Relaxed structures: V3Co

Biaxial strain was applied to V3Co in the (001) plane. Positive strain is tensile. The atoms and the rest of the lattice relaxed, so that the only stress is the imposed one.

V3Co (Pm-3n), -0.8% biaxial strain in the (001) plane, relaxed in PBEsol (GPAW):
{"group": "P4_2/mmc", "cell": {"a": 4.566, "c": 4.624}, "sites": [["Co", "2c", 0, 0.5, 0], ["V", "2e", 0, 0, 0.25], ["V", "4k", 0.2498, 0.5, 0.5]]}

V3Co (Pm-3n), +0.8% biaxial strain in the (001) plane, relaxed in PBEsol (GPAW):
{"group": "P4_2/mmc", "cell": {"a": 4.639, "c": 4.582}, "sites": [["Co", "2c", 0, 0.5, 0], ["V", "2e", 0, 0, 0.25], ["V", "4k", 0.2502, 0.5, 0.5]]}

V3Co (Pm-3n), +1.6% biaxial strain in the (001) plane, relaxed in PBEsol (GPAW):
{"group": "P4_2/mmc", "cell": {"a": 4.676, "c": 4.562}, "sites": [["Co", "2c", 0, 0.5, 0], ["V", "2e", 0, 0, 0.25], ["V", "4k", 0.2503, 0.5, 0.5]]}

V3Co (Pm-3n), +1.6% biaxial strain in the (001) plane, other dimensions held, relaxed in PBEsol (GPAW):
{"group": "P4_2/mmc", "cell": {"a": 4.676, "c": 4.603}, "sites": [["Co", "2c", 0, 0.5, 0], ["V", "2e", 0, 0, 0.25], ["V", "4k", 0.2502, 0.5, 0.5]]}
